Relaxed structures: Au2In

In Au2In, every In atom was replaced by Cu, Ag or Sn. Each began in the structure of Au2In, and the atoms and the lattice relaxed within its symmetry.

Au2Cu (P63/mmc), unstable to distortion according to a learned potential, relaxed in PBEsol (VASP):
{"group": "P6_3/mmc", "cell": {"a": 4.438, "c": 5.391}, "sites": [["Au", "2a", 0, 0, 0], ["Au", "2d", "1/3", "2/3", 0.75], ["Cu", "2c", "1/3", "2/3", 0.25]]}

Au2Sn (P63/mmc), unstable to distortion according to a learned potential, relaxed in PBEsol (VASP):
{"group": "P6_3/mmc", "cell": {"a": 4.907, "c": 5.671}, "sites": [["Au", "2a", 0, 0, 0], ["Au", "2d", "1/3", "2/3", 0.75], ["Sn", "2c", "1/3", "2/3", 0.25]]}

Au2Ag (P63/mmc), held on the lattice of Au2In, relaxed in PBEsol (VASP):
{"group": "P6_3/mmc", "cell": {"a": 4.74, "c": 5.716}, "sites": [["Ag", "2c", "1/3", "2/3", 0.25], ["Au", "2a", 0, 0, 0], ["Au", "2d", "1/3", "2/3", 0.75]]}
